Relaxed structures: Ta3Au

The amount of V in Ta3Au was varied, by putting it in place of one Au atom in cells of 64, 32 and 16 atoms. In each cell the atoms and the lattice relaxed.

Ta3Au (Pm-3n), relaxed in SCAN (VASP):
{"group": "Pm-3n", "cell": {"a": 5.16}, "sites": [["Au", "2a", 0, 0, 0], ["Ta", "6c", 0, 0.5, 0.25]]}

V substituting for Au in Ta3Au (Pm-3n), 6.25% V, relaxed in r2SCAN (our DFT code):
{"group": "Pm-3", "cell": {"a": 10.416}, "sites": [["Au", "1b", 0.5, 0.5, 0.5], ["Au", "3c", 0, 0.5, 0.5], ["Au", "3d", 0, 0, 0.5], ["Au", "8i", 0.2498, 0.2498, 0.2498], ["Ta", "12j", 0, 0.2408, 0.1243], ["Ta", "12j", 0, 0.2535, 0.3758], ["Ta", "12k", 0.1251, 0.5, 0.2522], ["Ta", "12k", 0.2475, 0.3745, 0.5], ["V", "1a", 0, 0, 0]]}

V substituting for Au in Ta3Au (Pm-3n), 6.25% V, relaxed in PBEsol (our DFT code):
{"group": "Pm-3", "cell": {"a": 10.352}, "sites": [["Au", "1b", 0.5, 0.5, 0.5], ["Au", "3c", 0, 0.5, 0.5], ["Au", "3d", 0, 0, 0.5], ["Au", "8i", 0.2497, 0.2497, 0.2497], ["Ta", "12j", 0, 0.2421, 0.124], ["Ta", "12j", 0, 0.2532, 0.3756], ["Ta", "12k", 0.1251, 0.5, 0.2514], ["Ta", "12k", 0.2482, 0.3747, 0.5], ["V", "1a", 0, 0, 0]]}

V substituting for Au in Ta3Au (Pm-3n), 6.25% V, relaxed in HSE06 (our DFT code):
{"group": "Pm-3", "cell": {"a": 10.424}, "sites": [["Au", "1b", 0.5, 0.5, 0.5], ["Au", "3c", 0, 0.5, 0.5], ["Au", "3d", 0, 0, 0.5], ["Au", "8i", 0.25, 0.25, 0.25], ["Ta", "12j", 0, 0.2384, 0.1248], ["Ta", "12j", 0, 0.2548, 0.376], ["Ta", "12k", 0.1247, 0.5, 0.2532], ["Ta", "12k", 0.2463, 0.3736, 0.5], ["V", "1a", 0, 0, 0]]}

V substituting for Au in Ta3Au (Pm-3n), 12.5% V, relaxed in r2SCAN (our DFT code):
{"group": "Im-3", "cell": {"a": 10.407}, "sites": [["Au", "6b", 0, 0, 0.5], ["Au", "8c", 0.25, 0.25, 0.25], ["Ta", "24g", 0, 0.1247, 0.2426], ["Ta", "24g", 0, 0.3756, 0.2528], ["V", "2a", 0, 0, 0]]}

V substituting for Au in Ta3Au (Pm-3n), 12.5% V, relaxed in PBEsol (our DFT code):
{"group": "Im-3", "cell": {"a": 10.343}, "sites": [["Au", "6b", 0, 0, 0.5], ["Au", "8c", 0.25, 0.25, 0.25], ["Ta", "24g", 0, 0.1243, 0.2435], ["Ta", "24g", 0, 0.3754, 0.2525], ["V", "2a", 0, 0, 0]]}

V substituting for Au in Ta3Au (Pm-3n), 12.5% V, relaxed in HSE06 (our DFT code):
{"group": "Im-3", "cell": {"a": 10.415}, "sites": [["Au", "6b", 0, 0, 0.5], ["Au", "8c", 0.25, 0.25, 0.25], ["Ta", "24g", 0, 0.1258, 0.2402], ["Ta", "24g", 0, 0.3763, 0.2538], ["V", "2a", 0, 0, 0]]}

V substituting for Au in Ta3Au (Pm-3n), 25% V, relaxed in r2SCAN (our DFT code):
{"group": "Fm-3", "cell": {"a": 10.402}, "sites": [["Au", "4b", 0, 0, 0.5], ["Au", "8c", 0.25, 0.25, 0.25], ["Ta", "48h", 0, 0.1241, 0.2407], ["V", "4a", 0, 0, 0]]}

V substituting for Au in Ta3Au (Pm-3n), 25% V, relaxed in PBEsol (our DFT code):
{"group": "Fm-3", "cell": {"a": 10.338}, "sites": [["Au", "4b", 0, 0, 0.5], ["Au", "8c", 0.25, 0.25, 0.25], ["Ta", "48h", 0, 0.124, 0.2415], ["V", "4a", 0, 0, 0]]}

V substituting for Au in Ta3Au (Pm-3n), 25% V, relaxed in LDA (Quantum ESPRESSO):
{"group": "Fm-3", "cell": {"a": 10.235}, "sites": [["Au", "4b", 0, 0, 0.5], ["Au", "8c", 0.25, 0.25, 0.25], ["Ta", "48h", 0, 0.1238, 0.2419], ["V", "4a", 0, 0, 0]]}

V substituting for Au in Ta3Au (Pm-3n), 25% V, relaxed in SCAN (VASP):
{"group": "Fm-3", "cell": {"a": 10.308}, "sites": [["Au", "4b", 0, 0, 0.5], ["Au", "8c", 0.25, 0.25, 0.25], ["Ta", "48h", 0, 0.1241, 0.2415], ["V", "4a", 0, 0, 0]]}

V substituting for Au in Ta3Au (Pm-3n), 25% V, relaxed in HSE06 (our DFT code):
{"group": "Fm-3", "cell": {"a": 10.408}, "sites": [["Au", "4b", 0, 0, 0.5], ["Au", "8c", 0.25, 0.25, 0.25], ["Ta", "48h", 0, 0.1243, 0.239], ["V", "4a", 0, 0, 0]]}
